Relaxed structures: ZrTiO4

Hydrostatic pressure was applied to ZrTiO4. The atoms and the lattice relaxed at each pressure.

ZrTiO4 (R-3m), unstable to distortion according to a learned potential, relaxed in PBEsol (Quantum ESPRESSO):
{"group": "R-3m", "cell": {"a": 3.514, "c": 16.793}, "sites": [["O", "6c", 0, 0, 0.1301], ["O", "6c", 0, 0, 0.3786], ["Ti", "3b", 0, 0, 0.5], ["Zr", "3a", 0, 0, 0]]}

ZrTiO4 (R-3m), at 1.5 GPa, relaxed in PBEsol (Quantum ESPRESSO):
{"group": "R-3m", "cell": {"a": 3.507, "c": 16.76}, "sites": [["O", "6c", 0, 0, 0.1301], ["O", "6c", 0, 0, 0.3786], ["Ti", "3b", 0, 0, 0.5], ["Zr", "3a", 0, 0, 0]]}

ZrTiO4 (R-3m), at 3 GPa, relaxed in PBEsol (Quantum ESPRESSO):
{"group": "R-3m", "cell": {"a": 3.501, "c": 16.728}, "sites": [["O", "6c", 0, 0, 0.1302], ["O", "6c", 0, 0, 0.3786], ["Ti", "3b", 0, 0, 0.5], ["Zr", "3a", 0, 0, 0]]}

ZrTiO4 (R-3m), at 6 GPa, relaxed in PBEsol (Quantum ESPRESSO):
{"group": "R-3m", "cell": {"a": 3.488, "c": 16.666}, "sites": [["O", "6c", 0, 0, 0.1303], ["O", "6c", 0, 0, 0.3786], ["Ti", "3b", 0, 0, 0.5], ["Zr", "3a", 0, 0, 0]]}
